Relaxed structures: LaCuO3

In LaCuO3, one La atom in 8 was replaced by Sc or Lu. All runs used one cell of 40 atoms, in which the atoms and the lattice relaxed.

Sc substituting for La in LaCuO3 (R-3c), 1 in 8, relaxed in r2SCAN (doubtful: the result may have an error that comes from the set-up or the analysis):
{"group": "R3", "cell": {"a": 10.925, "c": 13.205}, "sites": [["Cu", "3a", 0, 0, 0.5011], ["Cu", "3a", 0, 0, 0.9952], ["Cu", "9b", 0.0056, 0.5027, 0.9997], ["Cu", "9b", 0.1692, 0.3393, 0.8332], ["La", "3a", 0, 0, 0.7502], ["La", "9b", 0.0022, 0.4998, 0.2505], ["La", "9b", 0.1708, 0.345, 0.081], ["O", "9b", 0.0001, 0.2263, 0.751], ["O", "9b", 0.0028, 0.8049, 0.2457], ["O", "9b", 0.0041, 0.7225, 0.7458], ["O", "9b", 0.0555, 0.8858, 0.9144], ["O", "9b", 0.0558, 0.3862, 0.9199], ["O", "9b", 0.0682, 0.1739, 0.4261], ["O", "9b", 0.158, 0.0471, 0.0867], ["O", "9b", 0.1701, 0.1074, 0.5846], ["Sc", "3a", 0, 0, 0.2077]]}

Sc substituting for La in LaCuO3 (R-3c), 1 in 8, relaxed in PBEsol (doubtful: the result may have an error that comes from the set-up or the analysis):
{"group": "R3", "cell": {"a": 10.888, "c": 13.089}, "sites": [["Cu", "3a", 0, 0, 0.5011], ["Cu", "3a", 0, 0, 0.9947], ["Cu", "9b", 0.0058, 0.503, 0.9996], ["Cu", "9b", 0.1695, 0.3394, 0.8331], ["La", "3a", 0, 0, 0.7499], ["La", "9b", 0.0021, 0.5, 0.2506], ["La", "9b", 0.1702, 0.3448, 0.0813], ["O", "9b", 0.0001, 0.2249, 0.7505], ["O", "9b", 0.003, 0.8067, 0.246], ["O", "9b", 0.0043, 0.7209, 0.7457], ["O", "9b", 0.0542, 0.8846, 0.9139], ["O", "9b", 0.0547, 0.3848, 0.9198], ["O", "9b", 0.0675, 0.1749, 0.4272], ["O", "9b", 0.158, 0.046, 0.0865], ["O", "9b", 0.1701, 0.1087, 0.5846], ["Sc", "3a", 0, 0, 0.208]]}

Lu substituting for La in LaCuO3 (R-3c), 1 in 8, relaxed in r2SCAN:
40
Lattice="0.0153 6.2892 4.4296 -5.4538 -3.1659 4.4414 5.4283 -3.1335 4.4326" pbc="T T T"
Cu 0 -0.007 0.013
Cu -2.701 -1.552 2.246
Cu 2.697 -1.564 2.215
Cu -0.007 3.11 2.229
Lu 0.194 0.014 3.095
O -1.109 -1.875 3.356
O -1.108 1.949 3.378
O 1.509 -2.307 3.569
Cu -0.017 -3.101 4.437
Cu -2.712 1.554 4.442
Cu 2.688 1.555 4.429
O 1.079 0.689 5.164
La 0.031 3.057 5.443
O 3.894 -3.683 5.518
La -2.66 -1.59 5.457
O 3.89 0.505 5.562
O -2.437 3.123 5.59
O 1.149 5.262 5.637
O -5.171 -1.689 5.666
La 2.617 -1.561 5.659
O -1.587 0.557 5.661
O 2.746 2.993 5.745
O 0.028 -1.759 5.836
Cu -0.017 -0.001 6.643
O -2.89 -3.006 7.53
O -0.052 1.742 7.543
O -1.223 -5.277 7.735
O 2.361 -3.109 7.745
O 1.551 -0.484 7.728
La -2.683 1.534 7.695
O 5.176 1.586 7.734
O -3.928 -0.532 7.757
O -3.88 3.703 7.825
La -0.079 -3.124 7.86
La 2.68 1.672 7.869
O -1.201 -0.788 8.005
O -1.54 2.356 9.738
O 1.15 -2.144 9.926
O 1.21 2.104 9.976
La -0.061 0.012 10.054

Lu substituting for La in LaCuO3 (R-3c), 1 in 8, relaxed in PBEsol:
40
Lattice="0.0155 6.2635 4.4098 -5.4281 -3.1517 4.4194 5.4013 -3.1184 4.4098" pbc="T T T"
Cu -2.687 -1.545 2.237
Cu -0.008 3.097 2.217
Lu 0.201 0.008 3.065
O -1.104 -1.849 3.35
O -1.095 1.924 3.357
O 1.51 -2.285 3.566
Cu -0.02 -3.085 4.414
Cu 2.676 1.547 4.408
Cu -2.7 1.552 4.421
Cu 0.018 6.255 4.418
O 1.068 0.674 5.123
La -2.64 -1.584 5.419
La 0.039 3.028 5.398
O 3.868 -3.647 5.492
O 3.868 0.485 5.525
O -5.12 -1.683 5.638
O -1.588 0.553 5.64
O -2.407 3.112 5.566
O 1.135 5.219 5.604
La 2.589 -1.553 5.651
O 2.736 2.965 5.737
O 0.024 -1.762 5.827
Cu -0.015 0.002 6.613
Cu 2.702 4.705 6.61
O -2.876 -2.978 7.469
O -0.05 1.751 7.491
La -2.661 1.532 7.648
O -1.208 -5.244 7.691
O 2.324 -3.09 7.706
O -3.905 -0.51 7.727
O 1.551 -0.462 7.693
O 5.127 1.585 7.689
La -0.092 -3.104 7.838
La 2.661 1.681 7.849
O -3.852 3.675 7.789
O -1.189 -0.775 7.981
O -1.54 2.34 9.677
O 1.136 -2.117 9.879
O 1.201 2.087 9.925
La -0.07 0.017 10.018
